Computed properties of ReCoSi (P-62m)

This crystal was built from MnCoSi (P-62m) by replacing Mn by Re.

How was it computed?
PBEsol: plane-wave DFT (VASP), gave the structure
MACE-MPA-0: machine-learned potential, relaxed for itself
r2SCAN: meta-GGA DFT (GPAW), at the PBEsol geometry
OFR2: meta-GGA DFT (VASP), at the PBEsol geometry

Computing times, on virtual CPUs of a shared Intel Xeon server
Method | k-points | One run
PBEsol (VASP) | 7×7×10 | not given
r2SCAN (GPAW) | 7×7×10 | 3.2 min on 8 CPUs
OFR2 (VASP) | 7×7×10 | not given
HSE06 (VASP) | 6×6×10 | not given
MACE-MPA-0 | n/a | under 1 s on 1 CPU
PBEsol+DMFT (w2dynamics) | 14×10×10 | not given
One run is the wall time to compute the 9-atom cell from scratch, at fixed geometry with those k-points, plus any analysis of its bands, orbitals and charges, which differs between methods. HSE06 (VASP) takes its exact exchange from every second k-point along each axis. DMFT's k-points and times are for primitive cells, which can have fewer atoms, and one run covers its bands and all the iterations of its loop.

The properties listed below are for a state with no moment on Co. OFR2 is an orbital-free form of r2SCAN, made for metals, which takes the density's Laplacian in place of the kinetic energy density. The density of states is a broadened average over interpolated bands, and can be 20% or more from the value at the Fermi level itself.

Where are the atoms?
The crystal is hexagonal (P-62m). Its primitive cell in extended XYZ format, in Å:
9
Lattice="5.7601 0 0 -2.88 4.9884 0 0 0 3.7431" pbc="T T T"
Si 0 0 0
Si 0 3.326 1.872
Si 2.88 1.663 1.872
Re 2.419 0 0
Re 1.67 2.893 0
Re -1.21 2.095 0
Co 4.329 0 1.872
Co 0.715 1.239 1.872
Co -2.165 3.749 1.872

What is known of its stability?
At 0 K, MACE-MPA-0 finds no imaginary vibration in a supercell of 72 atoms.

What does the calculation predict?
Property | Method and value
Formation energy (eV/atom) | PBEsol gives −0.386, MACE-MPA-0 gives −0.308
Volume per atom (Å³) | PBEsol gives 11.95, MACE-MPA-0 gives 12.06
Bulk modulus (GPa) | MACE-MPA-0 gives 251
Density of states at E_F (states/eV per atom) | PBEsol gives 0.86, r2SCAN gives 0.69, OFR2 gives 0.78

It has no band gap in PBEsol, and the states at the Fermi level are mainly Co d and Re d. Dynamical mean-field theory (PBEsol+DMFT in w2dynamics; U = 7.3 eV and J = 0.88 eV on Co d) describes the paramagnet at 600 K. Such results depend on U and J. The paramagnet is a Fermi liquid. It has a mass enhancement of 1.3 and no large unscreened d moment.